Computed properties of Cu2CdTiSTe3 (Cm)

This crystal was modelled from Cu2CdGeSTe3 (Cm) by replacing Ge by Ti.

Structure relaxed by r2SCAN in a DFT program. Relaxed separately: the hybrid HSE06 and PBEsol.

Computing times, on virtual CPUs of a shared AMD EPYC server
Method | k-points | One run
r2SCAN | 7×7×7 | 4.4 min on 1 CPU
PBEsol | 7×7×7 | 2.6 min on 1 CPU
HSE06 | 7×7×7 | 2.3 min on 12 CPUs
One run is the wall time to compute the 8-atom cell from scratch, at fixed geometry with those k-points, plus any analysis of its bands, orbitals and charges, which differs between methods.

Spin-orbit coupling is left out of the properties listed below, though the crystal holds Te. The formation energy's elemental references include the S8 molecule.

The crystal is monoclinic (Cm). Its primitive cell in POSCAR format:
Cu2CdTiSTe3
1.0
4.2442 -4.2226 -0.0068
4.2442 4.2226 -0.0068
-4.1475 0 5.9059
S Cu Ti Cd Te
1 2 1 1 3
Direct
0.0961 0.0961 0.2111
0.7757 0.2288 0.0024
0.2288 0.7757 0.0024
0.0008 0.0008 0.4527
0.4692 0.4692 0.4691
0.6216 0.6216 0.2082
0.899 0.3626 0.7504
0.3626 0.899 0.7504

Ti has 1 S at 2.31 and 3 Te at 2.63 Å; Cd has 1 S at 2.59 and 3 Te at 2.82 to 2.83 Å; Cu has 1 S at 2.28 and 3 Te at 2.60 to 2.61 Å.

Property | r2SCAN | HSE06 | PBEsol
Band gap (eV) | 0.38 | 0.95 | 0.16
Formation energy (eV/atom) | −0.504 | −0.537 | −0.351
Volume per atom (Å³) | 26.43 | 26.78 | 25.57
Bulk modulus (GPa) | n/a | n/a | 60
Harmonic-mean electron mass (m_e) | 0.802 | 0.739 | n/a
Harmonic-mean hole mass (m_e) | 0.48 | 0.45 | n/a

In r2SCAN the gap is indirect; the valence edge is mainly Te p and Cu d; the conduction edge is mainly Ti d.

At 0 K, r2SCAN finds no imaginary vibration at the zone centre.